Relaxed structures: InGaAl4Sb4As2

In InGaAl4Sb4As2, every As atom was replaced by P or Bi. Each began in the structure of InGaAl4Sb4As2, and the atoms and the lattice relaxed within its symmetry.

InGaAl4Sb4P2 (Cm), relaxed in HSE06 (VASP):
{"group": "Cm", "cell": {"a": 22.055, "b": 4.227, "c": 7.36, "beta": 109.49}, "sites": [["Al", "2a", 0.0047, 0.5, 0.5074], ["Al", "2a", 0.1697, 0, 0.4811], ["Al", "2a", 0.1708, 0.5, 0.0277], ["Al", "2a", 0.4882, 0.5, 0.9858], ["Ga", "2a", 0.3377, 0, 0.9889], ["In", "2a", 0.3284, 0.5, 0.5119], ["P", "2a", 0.2047, 0.5, 0.3751], ["P", "2a", 0.3735, 0.5, 0.8822], ["Sb", "2a", 0.0412, 0.5, 0.8841], ["Sb", "2a", 0.0427, 0, 0.3653], ["Sb", "2a", 0.21, 0, 0.8727], ["Sb", "2a", 0.3783, 0, 0.3679]]}

InGaAl4Sb4P2 (Cm), relaxed in PBEsol (VASP):
{"group": "Cm", "cell": {"a": 21.996, "b": 4.225, "c": 7.343, "beta": 109.42}, "sites": [["Al", "2a", 0.0052, 0.5, 0.5082], ["Al", "2a", 0.1701, 0, 0.4807], ["Al", "2a", 0.1712, 0.5, 0.0291], ["Al", "2a", 0.4874, 0.5, 0.9844], ["Ga", "2a", 0.3375, 0, 0.9882], ["In", "2a", 0.3285, 0.5, 0.512], ["P", "2a", 0.2051, 0.5, 0.3763], ["P", "2a", 0.3727, 0.5, 0.882], ["Sb", "2a", 0.0414, 0.5, 0.8855], ["Sb", "2a", 0.0428, 0, 0.364], ["Sb", "2a", 0.2099, 0, 0.8723], ["Sb", "2a", 0.3784, 0, 0.3674]]}

InGaAl4Bi2Sb4 (Cm), relaxed in PBEsol (VASP):
{"group": "Cm", "cell": {"a": 23.028, "b": 4.449, "c": 7.688, "beta": 109.45}, "sites": [["Al", "2a", 0.0006, 0.5, 0.5052], ["Al", "2a", 0.0043, 0, 0.0018], ["Al", "2a", 0.1644, 0.5, 0.3393], ["Al", "2a", 0.1654, 0, 0.8229], ["Bi", "2a", 0.2021, 0.5, 0.0368], ["Bi", "2a", 0.3776, 0.5, 0.8642], ["Ga", "2a", 0.3319, 0, 0.6614], ["In", "2a", 0.334, 0.5, 0.1708], ["Sb", "2a", 0.0405, 0.5, 0.2114], ["Sb", "2a", 0.0424, 0, 0.7057], ["Sb", "2a", 0.2086, 0, 0.5387], ["Sb", "2a", 0.3782, 0, 0.3916]]}

InGaAl4Bi2Sb4 (Cm), relaxed in r2SCAN (VASP):
{"group": "Cm", "cell": {"a": 23.106, "b": 4.457, "c": 7.715, "beta": 109.45}, "sites": [["Al", "2a", 0.0008, 0.5, 0.5048], ["Al", "2a", 0.0041, 0, 0.0014], ["Al", "2a", 0.1645, 0.5, 0.3389], ["Al", "2a", 0.1652, 0, 0.8231], ["Bi", "2a", 0.202, 0.5, 0.0366], ["Bi", "2a", 0.3776, 0.5, 0.8648], ["Ga", "2a", 0.332, 0, 0.6613], ["In", "2a", 0.3339, 0.5, 0.1711], ["Sb", "2a", 0.0406, 0.5, 0.2112], ["Sb", "2a", 0.0424, 0, 0.7058], ["Sb", "2a", 0.2084, 0, 0.539], ["Sb", "2a", 0.3786, 0, 0.3921]]}

InGaAl4Sb4P2 (Cm), held on the lattice of InGaAl4Sb4As2, relaxed in HSE06 (VASP):
{"group": "Cm", "cell": {"a": 22.313, "b": 4.285, "c": 7.444, "beta": 109.47}, "sites": [["Al", "2a", 0.0043, 0.5, 0.5066], ["Al", "2a", 0.1695, 0, 0.4812], ["Al", "2a", 0.1707, 0.5, 0.0273], ["Al", "2a", 0.4886, 0.5, 0.9863], ["Ga", "2a", 0.3378, 0, 0.9894], ["In", "2a", 0.3285, 0.5, 0.5117], ["P", "2a", 0.2048, 0.5, 0.3747], ["P", "2a", 0.3739, 0.5, 0.8822], ["Sb", "2a", 0.041, 0.5, 0.8833], ["Sb", "2a", 0.0425, 0, 0.3658], ["Sb", "2a", 0.2102, 0, 0.8733], ["Sb", "2a", 0.3781, 0, 0.3683]]}

InGaAl4Sb4P2 (Cm), held on the lattice of InGaAl4Sb4As2, relaxed in PBEsol (VASP):
{"group": "Cm", "cell": {"a": 22.265, "b": 4.286, "c": 7.429, "beta": 109.4}, "sites": [["Al", "2a", 0.0121, 0, 0.0149], ["Al", "2a", 0.3289, 0, 0.9715], ["Al", "2a", 0.3301, 0.5, 0.5192], ["Al", "2a", 0.4953, 0, 0.4928], ["Ga", "2a", 0.1623, 0.5, 0.0114], ["In", "2a", 0.1714, 0, 0.4881], ["P", "2a", 0.1268, 0, 0.118], ["P", "2a", 0.295, 0, 0.6243], ["Sb", "2a", 0.1219, 0.5, 0.6323], ["Sb", "2a", 0.2898, 0.5, 0.1269], ["Sb", "2a", 0.4574, 0.5, 0.6352], ["Sb", "2a", 0.4589, 0, 0.1155]]}

InGaAl4Sb4P2 (Cm), held on the lattice of InGaAl4Sb4As2, relaxed in r2SCAN (VASP):
{"group": "Cm", "cell": {"a": 22.329, "b": 4.293, "c": 7.449, "beta": 109.43}, "sites": [["Al", "2a", 0.0043, 0.5, 0.5064], ["Al", "2a", 0.1697, 0, 0.4809], ["Al", "2a", 0.1708, 0.5, 0.0275], ["Al", "2a", 0.4884, 0.5, 0.9864], ["Ga", "2a", 0.3378, 0, 0.9894], ["In", "2a", 0.3284, 0.5, 0.512], ["P", "2a", 0.2046, 0.5, 0.3744], ["P", "2a", 0.374, 0.5, 0.8828], ["Sb", "2a", 0.0409, 0.5, 0.8832], ["Sb", "2a", 0.0426, 0, 0.366], ["Sb", "2a", 0.2104, 0, 0.8732], ["Sb", "2a", 0.3781, 0, 0.3679]]}
